Relaxed structures: CdCl2

Shear strain was applied to CdCl2 between [0001] and [1-100]. The strain is the decrease of the right angle between them, in hundredths of a radian. Only the atoms relaxed in the strained cells.

CdCl2 (R-3m), +1.5% shear strain between [0001] and [1-100], relaxed in PBE+D3(BJ) (VASP):
{"group": "C2/m", "cell": {"a": 6.682, "b": 3.858, "c": 6.202, "beta": 110.18}, "sites": [["Cd", "2a", 0, 0, 0], ["Cl", "4i", 0.2466, 0.5, 0.2482]]}

CdCl2 (R-3m), +3% shear strain between [0001] and [1-100], relaxed in PBE+D3(BJ) (VASP):
{"group": "C2/m", "cell": {"a": 6.682, "b": 3.858, "c": 6.171, "beta": 109.43}, "sites": [["Cd", "2a", 0, 0, 0], ["Cl", "4i", 0.2438, 0.5, 0.2482]]}

CdCl2 (R-3m), +4.5% shear strain between [0001] and [1-100], relaxed in PBE+D3(BJ) (VASP):
{"group": "C2/m", "cell": {"a": 6.683, "b": 3.858, "c": 6.14, "beta": 108.67}, "sites": [["Cd", "2a", 0, 0, 0], ["Cl", "4i", 0.2409, 0.5, 0.2482]]}
